Crystal record: Ni2Zr2Ge3 (Cmcm)

The starting structure is a calculated one from the Alexandria database (agm005553297).

How was it computed?
We optimised the atoms and lattice with plane-wave r2SCAN in our DFT code, keeping the symmetry. We then ran the hybrid HSE06 (our DFT code) on the result. For comparison we relaxed it with PBEsol (our DFT code).

Computing times, on virtual CPUs of a shared AMD EPYC server
Method | k-points | One run
r2SCAN (our DFT code) | 8×5×8 | 2.7 min on 1 CPU
r2SCAN (VASP) | 8×5×8 | not given
PBEsol (our DFT code) | 8×5×8 | 1.8 min on 1 CPU
r2SCAN (our DFT code, second run) | 8×5×8 | 75 s on 1 CPU
HSE06 (our DFT code) | 8×5×8 | 73 s on 16 CPUs
HISS (our DFT code) | 8×5×8 | 73 s on 16 CPUs
One run is the wall time to compute the 14-atom cell from scratch, at fixed geometry with those k-points, plus any analysis of its bands, orbitals and charges, which differs between methods.

The properties listed below are for a state with no moment on Ni. HSE06 tends to make a metal's bands too wide and its moments too large, so a GGA is often nearer to measurement. The density of states is a broadened average over interpolated bands, and can be 20% or more from the value at the Fermi level itself.

Where are the atoms?
The crystal is orthorhombic (Cmcm). Its primitive cell in extended XYZ format, in Å:
14
Lattice="3.9457 0 0 0 0 6.5549 1.9729 -8.5158 0" pbc="T T T"
Ni 1.973 -3.382 0.34
Ni 3.946 -5.134 6.215
Ni 3.946 -5.134 3.618
Ni 1.973 -3.382 2.937
Ge 1.973 -4.792 4.916
Ge 3.946 -3.724 1.639
Ge 1.973 -1.172 3.622
Ge 3.946 -7.343 2.933
Ge 3.946 -7.343 0.345
Ge 1.973 -1.172 6.21
Zr 1.973 -7.671 4.916
Zr 3.946 -0.845 1.639
Zr 3.946 -2.671 4.916
Zr 1.973 -5.845 1.639

What does the calculation predict?
Property | r2SCAN | HSE06 | PBEsol
Formation energy (eV/atom) | −0.653 | n/a | −0.702
Volume per atom (Å³) | 15.73 | n/a | 15.45
Bulk modulus (GPa) | n/a | n/a | 155
Density of states within 0.4 eV of E_F (states/eV per atom) | 0.45 | 0.31 | 0.49
Shear modulus (GPa) | n/a | n/a | 77

It has no band gap in r2SCAN, and the states at the Fermi level are mainly Zr d and Ni d. It has none in HSE06 or HISS either.

What is known of its stability?
At 0 K, PBEsol finds no imaginary vibration at the zone centre.